Relaxed structures: Zr3NbN3

Films of Zr3NbN3 with (001) faces were cut to different thicknesses. Each has the bulk's composition, and bare surfaces. Indices refer to the conventional cell of the ordered crystal (Cmcm). The in-plane lattice was held at the bulk's, and all atoms relaxed.

The (001) surface of Zr3NbN3 (Cmcm), 4.6 Å film, relaxed in r2SCAN:
14
Lattice="6.3397 -0.0548 0 -0.1715 6.3376 0 0 0 15.2918" pbc="T T F"
N 0.749 2.414 6.405
N 3.768 5.49 6.405
N 0.626 5.555 6.435
Zr 5.558 0.713 6.571
Zr 2.364 0.808 6.56
Zr 5.404 3.904 6.56
Nb 2.161 4.048 6.674
Nb 4.007 2.235 8.618
Zr 0.764 2.379 8.732
Zr 3.804 5.475 8.732
Zr 0.611 5.57 8.721
N 5.542 0.728 8.857
N 2.4 0.793 8.887
N 5.42 3.869 8.887

The (001) surface of Zr3NbN3 (Cmcm), 4.6 Å film, relaxed in PBEsol:
14
Lattice="6.2966 0.0001 0 -0.1157 6.2956 0 0 0 15.2918" pbc="T T F"
N 0.771 2.402 6.418
N 0.68 5.514 6.438
N 3.794 5.481 6.418
Zr 5.533 0.75 6.578
Zr 2.343 0.795 6.573
Zr 5.429 3.938 6.573
Nb 2.196 4.026 6.683
Nb 3.985 2.27 8.609
Zr 0.752 2.357 8.718
Zr 0.648 5.546 8.714
Zr 3.838 5.501 8.718
N 2.387 0.815 8.874
N 5.501 0.782 8.854
N 5.41 3.894 8.874

The (001) surface of Zr3NbN3 (Cmcm), 6.9 Å film, relaxed in r2SCAN:
21
Lattice="6.3397 -0.0548 0 -0.1715 6.3376 0 0 0 17.5837" pbc="T T F"
N 0.753 2.396 6.398
N 0.651 5.53 6.428
N 3.786 5.486 6.398
Zr 5.597 0.675 6.594
Zr 2.387 0.811 6.588
Zr 5.401 3.881 6.588
Nb 2.157 4.052 6.577
N 5.575 0.696 8.792
N 2.368 0.799 8.792
Nb 3.911 2.329 8.792
Zr 0.778 2.428 8.792
N 5.413 3.9 8.792
Zr 0.688 5.493 8.792
Zr 3.755 5.46 8.792
Zr 5.597 0.675 10.989
Zr 2.387 0.811 10.996
Zr 5.401 3.881 10.996
Nb 2.157 4.052 11.007
N 0.753 2.396 11.186
N 0.651 5.53 11.156
N 3.786 5.486 11.186

The (001) surface of Zr3NbN3 (Cmcm), 6.9 Å film, relaxed in PBEsol:
21
Lattice="6.2966 0.0001 0 -0.1157 6.2956 0 0 0 17.5837" pbc="T T F"
N 0.773 2.387 6.419
N 0.703 5.492 6.448
N 3.808 5.479 6.419
Zr 5.56 0.724 6.616
Zr 2.353 0.793 6.611
Zr 5.431 3.929 6.611
Nb 2.202 4.021 6.606
N 2.361 0.816 8.792
N 5.52 0.762 8.792
Zr 0.761 2.394 8.792
Nb 3.865 2.387 8.792
N 5.408 3.92 8.792
Zr 0.721 5.474 8.792
Zr 3.801 5.491 8.792
Zr 5.56 0.724 10.967
Zr 2.353 0.793 10.973
Zr 5.431 3.929 10.973
Nb 2.202 4.021 10.978
N 0.703 5.492 11.136
N 0.773 2.387 11.164
N 3.808 5.479 11.164

The (001) surface of Zr3NbN3 (Cmcm), 11.5 Å film, relaxed in r2SCAN:
35
Lattice="6.3397 -0.0548 0 -0.1715 6.3376 0 0 0 22.1673" pbc="T T F"
N 0.755 2.406 6.383
N 0.647 5.534 6.411
N 3.776 5.484 6.383
Zr 5.593 0.679 6.565
Zr 2.379 0.8 6.56
Zr 5.412 3.889 6.56
Nb 2.155 4.053 6.565
Nb 3.946 2.295 8.714
N 5.556 0.715 8.754
N 2.373 0.8 8.781
Zr 0.781 2.421 8.804
N 5.412 3.895 8.781
Zr 0.655 5.526 8.794
Zr 3.762 5.458 8.804
Zr 5.558 0.712 11.084
Zr 2.418 0.843 11.084
N 0.749 2.38 11.084
Zr 5.37 3.85 11.084
Nb 2.185 4.024 11.084
N 0.64 5.54 11.084
N 3.802 5.49 11.084
N 5.556 0.715 13.414
N 2.373 0.8 13.387
Zr 0.781 2.421 13.364
N 5.412 3.895 13.387
Zr 0.655 5.526 13.373
Zr 3.762 5.458 13.364
Nb 3.946 2.295 13.454
Zr 5.593 0.679 15.602
Zr 2.379 0.8 15.607
Zr 5.412 3.889 15.607
Nb 2.155 4.053 15.602
N 0.755 2.406 15.784
N 0.647 5.534 15.756
N 3.776 5.484 15.784

The (001) surface of Zr3NbN3 (Cmcm), 11.5 Å film, relaxed in PBEsol:
35
Lattice="6.2966 0.0001 0 -0.1157 6.2956 0 0 0 22.1673" pbc="T T F"
N 0.777 2.393 6.43
N 3.803 5.475 6.43
N 0.701 5.493 6.458
Zr 5.561 0.722 6.611
Zr 2.35 0.784 6.61
Zr 5.44 3.932 6.61
Nb 2.2 4.022 6.624
N 2.362 0.815 8.805
N 5.504 0.778 8.78
Zr 0.759 2.383 8.825
Nb 3.892 2.361 8.755
N 5.41 3.919 8.805
Zr 0.694 5.501 8.816
Zr 3.812 5.493 8.825
Zr 2.373 0.82 11.084
Zr 5.526 0.757 11.084
N 0.763 2.377 11.084
Zr 5.404 3.908 11.084
Nb 2.249 3.974 11.084
N 0.704 5.491 11.084
N 3.818 5.49 11.084
Zr 0.759 2.383 13.342
Zr 3.812 5.493 13.342
N 2.362 0.815 13.362
N 5.504 0.778 13.387
Nb 3.892 2.361 13.413
N 5.41 3.919 13.362
Zr 0.694 5.501 13.352
Nb 2.2 4.022 15.544
Zr 5.561 0.722 15.556
Zr 2.35 0.784 15.557
Zr 5.44 3.932 15.557
N 0.777 2.393 15.737
N 0.701 5.493 15.71
N 3.803 5.475 15.737
